HfZrVN3 (P3m1)

HfZrVN3 was modelled from HfZrTiN3 (P3m1; itself made from HfN by substitution) by replacing Ti by V.

PBE: plane-wave DFT (GPAW), gave the structure
PET-MAD-S 1.6: machine-learned potential, relaxed for itself
r2SCAN: meta-GGA DFT (our DFT code), relaxed for itself
PBE+D3(BJ): plane-wave DFT (our DFT code), relaxed for itself

Computing times, on virtual CPUs of a shared Intel Xeon (Granite Rapids) server
Method | k-points | One run
PBE (GPAW) | 13×13×5 | not given
PBE+D3(BJ) (our DFT code) | 13×13×5 | 20 s on 1 CPU
r2SCAN (our DFT code) | 13×13×5 | 52 s on 1 CPU
PET-MAD-S 1.6 | n/a | under 1 s on 1 CPU
One run is the wall time to compute the 6-atom cell from scratch, at fixed geometry with those k-points, plus any analysis of its bands, orbitals and charges, which differs between methods.

The properties listed below are for a state without spin. A further run found that under PBE a magnetic state lies lower, so the missing moment comes from the set-up and isn't that functional's prediction. The density of states is a broadened average over interpolated bands, and can be 20% or more from the value at the Fermi level itself.

Property | PBE | PET-MAD-S 1.6 | r2SCAN | PBE+D3(BJ)
Formation energy (eV/atom) | −1.418 | −1.681 | −1.616 | −1.542
Volume per atom (Å³) | 10.91 | 10.84 | 10.82 | 10.64
Bulk modulus (GPa) | n/a | 232 | n/a | n/a
Density of states at E_F (states/eV per atom) | 0.52 | n/a | 0.49 | 0.51

It has no band gap in PBE, and the states at the Fermi level are mainly V d.

At 0 K, PET-MAD-S 1.6 finds it unstable, with imaginary vibration in a supercell of 24 atoms (down to 161i cm⁻¹).

data_HfZrVN3
_symmetry_space_group_name_H-M 'P3m1'
_symmetry_Int_Tables_number 156
_cell_length_a 3.166
_cell_length_b 3.166
_cell_length_c 7.545
_cell_angle_alpha 90
_cell_angle_beta 90
_cell_angle_gamma 120
loop_
_atom_site_label
_atom_site_fract_x
_atom_site_fract_y
_atom_site_fract_z
N1 0.3333 0.6667 0.1844
N2 0 0 0.4884
N3 0.6667 0.3333 0.8293
V1 0.6667 0.3333 0.3303
Zr1 0 0 0.0146
Hf1 0.3333 0.6667 0.653